Relaxed structures: In5AlAs6

In In5AlAs6, every As atom was replaced by N, P or Sb. Each began in the structure of In5AlAs6, and the atoms and the lattice relaxed within its symmetry.

In5AlAs6 (Pm), relaxed in PBEsol (VASP):
{"group": "Pm", "cell": {"a": 7.37, "b": 4.258, "c": 10.428, "beta": 90.03}, "sites": [["Al", "1a", 0.3332, 0, 0.9171], ["As", "1a", 0.0144, 0, 0.997], ["As", "1a", 0.3345, 0, 0.6804], ["As", "1a", 0.665, 0, 0.3294], ["As", "1b", 0.1689, 0.5, 0.3382], ["As", "1b", 0.4855, 0.5, 0.9896], ["As", "1b", 0.8322, 0.5, 0.6659], ["In", "1a", 0.0029, 0, 0.2501], ["In", "1a", 0.6634, 0, 0.5821], ["In", "1b", 0.1698, 0.5, 0.59], ["In", "1b", 0.4972, 0.5, 0.2427], ["In", "1b", 0.8329, 0.5, 0.9173]]}

In5AlAs6 (Pm), relaxed in BEEF-vdW (VASP):
{"group": "Pm", "cell": {"a": 7.528, "b": 4.345, "c": 10.649, "beta": 90.01}, "sites": [["Al", "1a", 0.3327, 0, 0.0833], ["As", "1a", 0.0161, 0, 0.0033], ["As", "1a", 0.3346, 0, 0.3181], ["As", "1a", 0.6651, 0, 0.6711], ["As", "1b", 0.1693, 0.5, 0.6613], ["As", "1b", 0.4837, 0.5, 0.0111], ["As", "1b", 0.8322, 0.5, 0.3342], ["In", "1a", 0.0036, 0, 0.7498], ["In", "1a", 0.6631, 0, 0.4179], ["In", "1b", 0.17, 0.5, 0.4092], ["In", "1b", 0.4969, 0.5, 0.7578], ["In", "1b", 0.8327, 0.5, 0.0828]]}

In5AlN6 (Pm), relaxed in HSE06 (VASP):
{"group": "Pm", "cell": {"a": 5.985, "b": 3.446, "c": 8.467, "beta": 90.0}, "sites": [["Al", "1a", 0.3311, 0, 0.0849], ["In", "1a", 0.0054, 0, 0.7501], ["In", "1a", 0.6606, 0, 0.4178], ["In", "1b", 0.1716, 0.5, 0.4045], ["In", "1b", 0.4947, 0.5, 0.7616], ["In", "1b", 0.8331, 0.5, 0.0834], ["N", "1a", 0.0282, 0, 0.0062], ["N", "1a", 0.3355, 0, 0.3081], ["N", "1a", 0.6648, 0, 0.673], ["N", "1b", 0.1704, 0.5, 0.6577], ["N", "1b", 0.4732, 0.5, 0.0179], ["N", "1b", 0.8313, 0.5, 0.3347]]}

In5AlN6 (Pm), relaxed in PBEsol (VASP):
{"group": "Pm", "cell": {"a": 5.99, "b": 3.446, "c": 8.476, "beta": 90.01}, "sites": [["Al", "1a", 0.3319, 0, 0.0843], ["In", "1a", 0.0052, 0, 0.7504], ["In", "1a", 0.6604, 0, 0.4181], ["In", "1b", 0.1719, 0.5, 0.4047], ["In", "1b", 0.4946, 0.5, 0.7619], ["In", "1b", 0.8326, 0.5, 0.083], ["N", "1a", 0.0285, 0, 0.0063], ["N", "1a", 0.3358, 0, 0.3078], ["N", "1a", 0.6648, 0, 0.673], ["N", "1b", 0.1704, 0.5, 0.6576], ["N", "1b", 0.4725, 0.5, 0.0184], ["N", "1b", 0.8315, 0.5, 0.3346]]}

In5AlN6 (Pm), relaxed in r2SCAN (VASP):
{"group": "Pm", "cell": {"a": 6.003, "b": 3.453, "c": 8.494, "beta": 90.03}, "sites": [["Al", "1a", 0.3314, 0, 0.0847], ["In", "1a", 0.0055, 0, 0.7502], ["In", "1a", 0.6601, 0, 0.4181], ["In", "1b", 0.1718, 0.5, 0.4043], ["In", "1b", 0.4945, 0.5, 0.7621], ["In", "1b", 0.8328, 0.5, 0.0832], ["N", "1a", 0.0296, 0, 0.0064], ["N", "1a", 0.3356, 0, 0.307], ["N", "1a", 0.6649, 0, 0.6732], ["N", "1b", 0.1707, 0.5, 0.6574], ["N", "1b", 0.4718, 0.5, 0.0187], ["N", "1b", 0.8312, 0.5, 0.3347]]}

In5AlN6 (Pm), relaxed in BEEF-vdW (VASP):
{"group": "Pm", "cell": {"a": 6.086, "b": 3.496, "c": 8.607, "beta": 90.08}, "sites": [["Al", "1a", 0.3312, 0, 0.0848], ["In", "1a", 0.0055, 0, 0.7504], ["In", "1a", 0.6603, 0, 0.4177], ["In", "1b", 0.172, 0.5, 0.4044], ["In", "1b", 0.4946, 0.5, 0.7622], ["In", "1b", 0.8328, 0.5, 0.0832], ["N", "1a", 0.0305, 0, 0.0067], ["N", "1a", 0.3355, 0, 0.3064], ["N", "1a", 0.665, 0, 0.6731], ["N", "1b", 0.1707, 0.5, 0.6575], ["N", "1b", 0.4704, 0.5, 0.019], ["N", "1b", 0.8316, 0.5, 0.3346]]}

In5AlP6 (Pm), relaxed in HSE06 (VASP):
{"group": "Pm", "cell": {"a": 7.134, "b": 4.118, "c": 10.089, "beta": 90.03}, "sites": [["Al", "1a", 0.3328, 0, 0.0832], ["In", "1a", 0.0034, 0, 0.7499], ["In", "1a", 0.6633, 0, 0.4176], ["In", "1b", 0.1699, 0.5, 0.4095], ["In", "1b", 0.4971, 0.5, 0.7572], ["In", "1b", 0.833, 0.5, 0.0829], ["P", "1a", 0.0154, 0, 0.0033], ["P", "1a", 0.3344, 0, 0.3188], ["P", "1a", 0.6651, 0, 0.6708], ["P", "1b", 0.1689, 0.5, 0.6617], ["P", "1b", 0.4846, 0.5, 0.0107], ["P", "1b", 0.8321, 0.5, 0.3343]]}

In5AlP6 (Pm), relaxed in PBEsol (VASP):
{"group": "Pm", "cell": {"a": 7.109, "b": 4.109, "c": 10.056, "beta": 90.03}, "sites": [["Al", "1a", 0.3331, 0, 0.9171], ["In", "1a", 0.0032, 0, 0.2502], ["In", "1a", 0.6633, 0, 0.5822], ["In", "1b", 0.1701, 0.5, 0.5904], ["In", "1b", 0.4971, 0.5, 0.2426], ["In", "1b", 0.8329, 0.5, 0.9172], ["P", "1a", 0.0151, 0, 0.9968], ["P", "1a", 0.3346, 0, 0.6811], ["P", "1a", 0.6649, 0, 0.3292], ["P", "1b", 0.1688, 0.5, 0.3384], ["P", "1b", 0.4848, 0.5, 0.9892], ["P", "1b", 0.8321, 0.5, 0.6657]]}

In5AlP6 (Pm), relaxed in r2SCAN (VASP):
{"group": "Pm", "cell": {"a": 7.138, "b": 4.122, "c": 10.096, "beta": 90.0}, "sites": [["Al", "1a", 0.3329, 0, 0.0831], ["In", "1a", 0.0034, 0, 0.7499], ["In", "1a", 0.6632, 0, 0.4178], ["In", "1b", 0.17, 0.5, 0.4094], ["In", "1b", 0.497, 0.5, 0.7575], ["In", "1b", 0.8329, 0.5, 0.0829], ["P", "1a", 0.016, 0, 0.0034], ["P", "1a", 0.3345, 0, 0.3183], ["P", "1a", 0.665, 0, 0.6709], ["P", "1b", 0.169, 0.5, 0.6615], ["P", "1b", 0.4841, 0.5, 0.011], ["P", "1b", 0.8321, 0.5, 0.3344]]}

In5AlP6 (Pm), relaxed in BEEF-vdW (VASP):
{"group": "Pm", "cell": {"a": 7.221, "b": 4.168, "c": 10.214, "beta": 90.02}, "sites": [["Al", "1a", 0.3329, 0, 0.0832], ["In", "1a", 0.0036, 0, 0.7499], ["In", "1a", 0.6629, 0, 0.4178], ["In", "1b", 0.1701, 0.5, 0.4089], ["In", "1b", 0.4968, 0.5, 0.7579], ["In", "1b", 0.833, 0.5, 0.0829], ["P", "1a", 0.0173, 0, 0.0037], ["P", "1a", 0.3344, 0, 0.3173], ["P", "1a", 0.6649, 0, 0.6712], ["P", "1b", 0.1691, 0.5, 0.6612], ["P", "1b", 0.4829, 0.5, 0.0117], ["P", "1b", 0.832, 0.5, 0.3344]]}

In5AlSb6 (Pm), relaxed in HSE06 (VASP):
{"group": "Pm", "cell": {"a": 7.936, "b": 4.581, "c": 11.222, "beta": 90.03}, "sites": [["Al", "1a", 0.3332, 0, 0.083], ["In", "1a", 0.0026, 0, 0.7498], ["In", "1a", 0.6638, 0, 0.4175], ["In", "1b", 0.1692, 0.5, 0.4113], ["In", "1b", 0.4979, 0.5, 0.7558], ["In", "1b", 0.833, 0.5, 0.0829], ["Sb", "1a", 0.0118, 0, 0.0025], ["Sb", "1a", 0.334, 0, 0.3221], ["Sb", "1a", 0.6653, 0, 0.67], ["Sb", "1b", 0.1686, 0.5, 0.6629], ["Sb", "1b", 0.4882, 0.5, 0.0082], ["Sb", "1b", 0.8324, 0.5, 0.3341]]}

In5AlSb6 (Pm), relaxed in PBEsol (VASP):
{"group": "Pm", "cell": {"a": 7.905, "b": 4.572, "c": 11.189, "beta": 90.05}, "sites": [["Al", "1a", 0.3335, 0, 0.9173], ["In", "1a", 0.0025, 0, 0.2501], ["In", "1a", 0.6638, 0, 0.5823], ["In", "1b", 0.1694, 0.5, 0.5886], ["In", "1b", 0.498, 0.5, 0.2441], ["In", "1b", 0.8329, 0.5, 0.9173], ["Sb", "1a", 0.0114, 0, 0.9976], ["Sb", "1a", 0.334, 0, 0.6778], ["Sb", "1a", 0.6652, 0, 0.3301], ["Sb", "1b", 0.1685, 0.5, 0.3372], ["Sb", "1b", 0.4885, 0.5, 0.9918], ["Sb", "1b", 0.8324, 0.5, 0.666]]}

In5AlSb6 (Pm), relaxed in r2SCAN (VASP):
{"group": "Pm", "cell": {"a": 7.945, "b": 4.593, "c": 11.239, "beta": 90.03}, "sites": [["Al", "1a", 0.3333, 0, 0.9171], ["In", "1a", 0.0026, 0, 0.2502], ["In", "1a", 0.6637, 0, 0.5823], ["In", "1b", 0.1693, 0.5, 0.5888], ["In", "1b", 0.4979, 0.5, 0.2441], ["In", "1b", 0.8329, 0.5, 0.9172], ["Sb", "1a", 0.012, 0, 0.9974], ["Sb", "1a", 0.334, 0, 0.6781], ["Sb", "1a", 0.6653, 0, 0.3299], ["Sb", "1b", 0.1686, 0.5, 0.3372], ["Sb", "1b", 0.488, 0.5, 0.9916], ["Sb", "1b", 0.8323, 0.5, 0.6659]]}

In5AlSb6 (Pm), relaxed in BEEF-vdW (VASP):
{"group": "Pm", "cell": {"a": 8.093, "b": 4.676, "c": 11.452, "beta": 90.02}, "sites": [["Al", "1a", 0.3329, 0, 0.9169], ["In", "1a", 0.0031, 0, 0.2501], ["In", "1a", 0.6636, 0, 0.5822], ["In", "1b", 0.1696, 0.5, 0.5894], ["In", "1b", 0.4976, 0.5, 0.2435], ["In", "1b", 0.8327, 0.5, 0.9173], ["Sb", "1a", 0.0132, 0, 0.9972], ["Sb", "1a", 0.3342, 0, 0.6793], ["Sb", "1a", 0.6653, 0, 0.3296], ["Sb", "1b", 0.169, 0.5, 0.3377], ["Sb", "1b", 0.4864, 0.5, 0.9908], ["Sb", "1b", 0.8324, 0.5, 0.6659]]}

In5AlP6 (Pm), held on the lattice of In5AlAs6, relaxed in HSE06 (VASP):
{"group": "Pm", "cell": {"a": 7.384, "b": 4.262, "c": 10.443, "beta": 90.03}, "sites": [["Al", "1a", 0.3318, 0, 0.0842], ["In", "1a", 0.0033, 0, 0.7498], ["In", "1a", 0.6641, 0, 0.4167], ["In", "1b", 0.1691, 0.5, 0.4099], ["In", "1b", 0.4973, 0.5, 0.7562], ["In", "1b", 0.8339, 0.5, 0.0838], ["P", "1a", 0.015, 0, 0.0034], ["P", "1a", 0.334, 0, 0.3196], ["P", "1a", 0.6653, 0, 0.6701], ["P", "1b", 0.1686, 0.5, 0.6624], ["P", "1b", 0.4853, 0.5, 0.0098], ["P", "1b", 0.8324, 0.5, 0.3342]]}

In5AlP6 (Pm), held on the lattice of In5AlAs6, relaxed in PBEsol (VASP):
{"group": "Pm", "cell": {"a": 7.37, "b": 4.258, "c": 10.428, "beta": 90.03}, "sites": [["Al", "1a", 0.3321, 0, 0.9161], ["In", "1a", 0.0031, 0, 0.2502], ["In", "1a", 0.6641, 0, 0.5831], ["In", "1b", 0.1692, 0.5, 0.5899], ["In", "1b", 0.4973, 0.5, 0.2438], ["In", "1b", 0.8338, 0.5, 0.9163], ["P", "1a", 0.0148, 0, 0.9967], ["P", "1a", 0.334, 0, 0.6803], ["P", "1a", 0.6652, 0, 0.3299], ["P", "1b", 0.1686, 0.5, 0.3376], ["P", "1b", 0.4854, 0.5, 0.9902], ["P", "1b", 0.8324, 0.5, 0.6658]]}

In5AlP6 (Pm), held on the lattice of In5AlAs6, relaxed in r2SCAN (VASP):
{"group": "Pm", "cell": {"a": 7.387, "b": 4.268, "c": 10.449, "beta": 90.01}, "sites": [["Al", "1a", 0.3319, 0, 0.9159], ["In", "1a", 0.0034, 0, 0.2502], ["In", "1a", 0.6639, 0, 0.5832], ["In", "1b", 0.1693, 0.5, 0.5902], ["In", "1b", 0.4972, 0.5, 0.2437], ["In", "1b", 0.8338, 0.5, 0.9163], ["P", "1a", 0.0157, 0, 0.9965], ["P", "1a", 0.3339, 0, 0.681], ["P", "1a", 0.6652, 0, 0.3297], ["P", "1b", 0.1687, 0.5, 0.3378], ["P", "1b", 0.4846, 0.5, 0.9898], ["P", "1b", 0.8323, 0.5, 0.6657]]}

In5AlP6 (Pm), held on the lattice of In5AlAs6, relaxed in BEEF-vdW (VASP):
{"group": "Pm", "cell": {"a": 7.528, "b": 4.345, "c": 10.649, "beta": 90.02}, "sites": [["Al", "1a", 0.3314, 0, 0.0844], ["In", "1a", 0.0038, 0, 0.7497], ["In", "1a", 0.6637, 0, 0.4166], ["In", "1b", 0.1693, 0.5, 0.4092], ["In", "1b", 0.4969, 0.5, 0.7568], ["In", "1b", 0.8342, 0.5, 0.0841], ["P", "1a", 0.0173, 0, 0.0039], ["P", "1a", 0.3339, 0, 0.3177], ["P", "1a", 0.6652, 0, 0.6705], ["P", "1b", 0.169, 0.5, 0.6619], ["P", "1b", 0.4831, 0.5, 0.0109], ["P", "1b", 0.8323, 0.5, 0.3344]]}
